Ta4W5 (I4/mmm)

The starting structure is a calculated one from the Alexandria database (agm003267272).

r2SCAN: meta-GGA DFT (our DFT code), gave the structure
PBEsol: plane-wave DFT (our DFT code), relaxed for itself
PET-OMAD-S: machine-learned potential, relaxed for itself

Computing times, on virtual CPUs of a shared AMD EPYC server
Method | k-points | One run
r2SCAN (our DFT code) | 10×10×10 | 2.1 min on 1 CPU
r2SCAN (VASP) | 10×10×10 | not given
PBEsol (our DFT code) | 10×10×10 | 69 s on 1 CPU
r2SCAN+SOC (our DFT code) | 10×10×10 | 2.2 min on 2 CPUs
HSE06 (our DFT code) | 10×10×10 | 52 s on 16 CPUs
PET-OMAD-S | n/a | under 1 s on 1 CPU
One run is the wall time to compute the 9-atom cell from scratch, at fixed geometry with those k-points, plus any analysis of its bands, orbitals and charges, which differs between methods.

The density of states is a broadened average over interpolated bands, and can be 20% or more from the value at the Fermi level itself.

The crystal is tetragonal, I4/mmm (No. 139), with a = 9.676 Å, c = 3.210 Å. Its sites are Ta 8i (0, 0.327, 0); W 2a (0, 0, 0), 8h (0.334, 0.334, 0).

Property | r2SCAN | PBEsol | PET-OMAD-S
Formation energy (eV/atom) | −0.072 | −0.077 | −0.058
Volume per atom (Å³) | 16.69 | 16.42 | 16.48
Bulk modulus (GPa) | n/a | 267 | 238
Density of states at E_F (states/eV per atom) | 0.60 | 0.58 | n/a
Shear modulus (GPa) | n/a | 99 | 80
Debye temperature from elasticity (K) | n/a | 305 | 274
Highest phonon at Γ (cm⁻¹) | n/a | 202 | 185

It has no band gap in r2SCAN, and the states at the Fermi level are mainly Ta d and W d. It has none in HSE06 either.

At 0 K, PBEsol finds no imaginary vibration at the zone centre.